Relaxed structures: CsI

The outermost plane of Cs on both faces of a (110) film of CsI was replaced by K, Rb or Tl. The film has 8 atoms in its cell. They relaxed, at the in-plane lattice that an earlier step gave it.

A (110) film of CsI, about 11 Å thick, relaxed in PBE (GPAW):
8
Lattice="7.8595 0 0 0 5.5575 0 0 0 21.3343" pbc="T T F"
I 1.965 4.168 6.559
Cs 5.895 4.168 6.667
Cs 1.965 1.389 9.176
I 5.895 1.389 9.245
I 1.965 4.168 12.09
Cs 5.895 4.168 12.159
Cs 1.965 1.389 14.667
I 5.895 1.389 14.775

A (110) film of CsI, about 11 Å thick, with K for the outermost Cs, relaxed in PBE (GPAW):
8
Lattice="7.8595 0 0 0 5.5575 0 0 0 21.2193" pbc="T T F"
I 1.965 4.168 6.663
K 5.895 4.168 6.93
I 5.895 1.389 9.032
Cs 1.965 1.389 9.163
Cs 5.895 4.168 12.057
I 1.965 4.168 12.187
K 1.965 1.389 14.289
I 5.895 1.389 14.556

A (110) film of CsI, about 11 Å thick, with Rb for the outermost Cs, relaxed in PBE (GPAW):
8
Lattice="7.8595 0 0 0 5.5575 0 0 0 21.2193" pbc="T T F"
I 1.965 4.168 6.579
Rb 5.895 4.168 6.788
Cs 1.965 1.389 9.135
I 5.895 1.389 9.117
I 1.965 4.168 12.103
Cs 5.895 4.168 12.084
Rb 1.965 1.389 14.431
I 5.895 1.389 14.64

A (110) film of CsI, about 11 Å thick, with Tl for the outermost Cs, relaxed in PBE (GPAW):
8
Lattice="7.8595 0 0 0 5.5575 0 0 0 21.2193" pbc="T T F"
I 1.965 4.168 6.797
Tl 5.895 4.168 6.9
I 5.895 1.389 8.922
Cs 1.965 1.389 9.207
Cs 5.895 4.168 12.013
I 1.965 4.168 12.297
Tl 1.965 1.389 14.319
I 5.895 1.389 14.422
